Relaxed structures: Mg4NiCu2

Films of Mg4NiCu2 with (0001) faces were cut to different thicknesses. Each has the bulk's composition, and bare surfaces. Indices refer to the conventional cell of the ordered crystal (R-3m). The in-plane lattice was held at the bulk's, and all atoms relaxed.

The (0001) surface of Mg4NiCu2 (R-3m), 7.0 Å film, relaxed in r2SCAN:
7
Lattice="4.3572 0 0 -2.1786 3.7735 0 0 0 18.3464" pbc="T T F"
Mg 2.179 1.258 6.565
Cu 0 0 7.572
Mg 0 2.516 8.231
Ni 2.179 1.258 9.173
Mg 0 0 10.116
Cu 0 2.516 10.775
Mg 2.179 1.258 11.782

The (0001) surface of Mg4NiCu2 (R-3m), 7.0 Å film, relaxed in PBEsol:
7
Lattice="4.3479 0 0 -2.174 3.7654 0 0 0 18.3464" pbc="T T F"
Mg 2.174 1.255 6.564
Cu 0 0 7.574
Mg 0 2.51 8.233
Ni 2.174 1.255 9.173
Mg 0 0 10.114
Cu 0 2.51 10.773
Mg 2.174 1.255 11.782

The (0001) surface of Mg4NiCu2 (R-3m), 14.0 Å film, relaxed in r2SCAN:
14
Lattice="4.3572 0 0 -2.1786 3.7735 0 0 0 25.3571" pbc="T T F"
Mg 2.179 1.258 6.544
Cu 0 0 7.541
Mg 0 2.516 8.214
Ni 2.179 1.258 9.19
Mg 0 0 10.102
Cu 0 2.516 10.767
Mg 2.179 1.258 11.845
Mg 0 2.516 13.512
Cu 2.179 1.258 14.59
Mg 0 0 15.255
Ni 0 2.516 16.167
Mg 2.179 1.258 17.143
Cu 0 0 17.816
Mg 0 2.516 18.813

The (0001) surface of Mg4NiCu2 (R-3m), 14.0 Å film, relaxed in PBEsol:
14
Lattice="4.3479 0 0 -2.174 3.7654 0 0 0 25.3571" pbc="T T F"
Mg 2.174 1.255 6.561
Cu 0 0 7.565
Mg 0 2.51 8.231
Ni 2.174 1.255 9.204
Mg 0 0 10.127
Cu 0 2.51 10.774
Mg 2.174 1.255 11.855
Mg 0 2.51 13.502
Cu 2.174 1.255 14.583
Mg 0 0 15.231
Ni 0 2.51 16.153
Mg 2.174 1.255 17.126
Cu 0 0 17.792
Mg 0 2.51 18.796

The (0001) surface of Mg4NiCu2 (R-3m), 21.0 Å film, relaxed in r2SCAN:
21
Lattice="4.3572 0 0 -2.1786 3.7735 0 0 0 32.3678" pbc="T T F"
Mg 2.179 1.258 6.528
Cu 0 0 7.525
Mg 0 2.516 8.199
Ni 2.179 1.258 9.167
Mg 0 0 10.086
Cu 0 2.516 10.754
Mg 2.179 1.258 11.824
Mg 0 2.516 13.505
Cu 2.179 1.258 14.569
Mg 0 0 15.236
Ni 0 2.516 16.184
Mg 2.179 1.258 17.132
Cu 0 0 17.799
Mg 0 2.516 18.863
Mg 0 0 20.544
Cu 0 2.516 21.613
Mg 2.179 1.258 22.282
Ni 0 0 23.201
Mg 0 2.516 24.169
Cu 2.179 1.258 24.842
Mg 0 0 25.84

The (0001) surface of Mg4NiCu2 (R-3m), 21.0 Å film, relaxed in PBEsol:
21
Lattice="4.3479 0 0 -2.174 3.7654 0 0 0 32.3678" pbc="T T F"
Mg 2.174 1.255 6.564
Cu 0 0 7.57
Mg 0 2.51 8.236
Ni 2.174 1.255 9.2
Mg 0 0 10.13
Cu 0 2.51 10.781
Mg 2.174 1.255 11.854
Mg 0 2.51 13.513
Cu 2.174 1.255 14.585
Mg 0 0 15.227
Ni 0 2.51 16.184
Mg 2.174 1.255 17.141
Cu 0 0 17.783
Mg 0 2.51 18.855
Mg 0 0 20.514
Cu 0 2.51 21.587
Mg 2.174 1.255 22.238
Ni 0 0 23.167
Mg 0 2.51 24.132
Cu 2.174 1.255 24.798
Mg 0 0 25.804
